Crystal record: InGa5ScN7 (R3m)

This crystal was derived from InGa5AlAs7 (R3m; itself made from GaAs by substitution) by replacing As by Sb, then replacing Al by Sc, then replacing Sb by N.

r2SCAN: meta-GGA DFT (our DFT code), gave the structure
G0W0@r2SCAN: many-body GW (VASP), at the r2SCAN geometry
PBEsol: plane-wave DFT (our DFT code), relaxed for itself

Computing times, on virtual CPUs of a shared AMD EPYC server
Method | k-points | One run
r2SCAN (our DFT code) | 8×8×8 | 2.8 min on 1 CPU
PBEsol (our DFT code) | 8×8×8 | 1.8 min on 1 CPU
SCAN (VASP) | 8×8×8 | not given
HSE06 (our DFT code) | 5×5×5 | 56 s on 4 CPUs
G0W0@r2SCAN (VASP) | 4×4×4 | not given
One run is the wall time to compute the 14-atom cell from scratch, at fixed geometry with those k-points, plus any analysis of its bands, orbitals and charges, which differs between methods. Semilocal runs correct the energies, forces and stresses of HSE06 (our DFT code) for a coarse k-mesh, and a single run's time leaves them out.

The G0W0@r2SCAN gap is rough, as its basis and k-mesh aren't fully converged.

data_InGa5ScN7
_symmetry_space_group_name_H-M 'R3m'
_symmetry_Int_Tables_number 160
_cell_length_a 3.265
_cell_length_b 3.265
_cell_length_c 56.292
_cell_angle_alpha 90
_cell_angle_beta 90
_cell_angle_gamma 120
loop_
_atom_site_label
_atom_site_fract_x
_atom_site_fract_y
_atom_site_fract_z
Sc1 0 0 0.7117
Ga1 0 0 0.996
Ga2 0 0 0.2838
Ga3 0 0 0.5715
Ga4 0 0 0.8592
Ga5 0 0 0.1469
N1 0 0 0.9614
N2 0 0 0.2491
N3 0 0 0.5368
N4 0 0 0.8245
N5 0 0 0.1127
N6 0 0 0.392
N7 0 0 0.674
In1 0 0 0.4303

At 0 K, r2SCAN finds no imaginary vibration at the zone centre.

Property | Method and value
Band gap (eV) | r2SCAN gives 1.41, G0W0@r2SCAN gives 2.00, PBEsol gives 1.02
Formation energy (eV/atom) | r2SCAN gives −0.679, PBEsol gives −0.602
Volume per atom (Å³) | r2SCAN gives 12.38, PBEsol gives 12.33
Bulk modulus (GPa) | PBEsol gives 169
Harmonic-mean electron mass (m_e) | r2SCAN gives 0.182, PBEsol gives 0.158

In r2SCAN the gap is direct; the valence edge is mainly N p; the conduction edge is mainly N s and Ga s.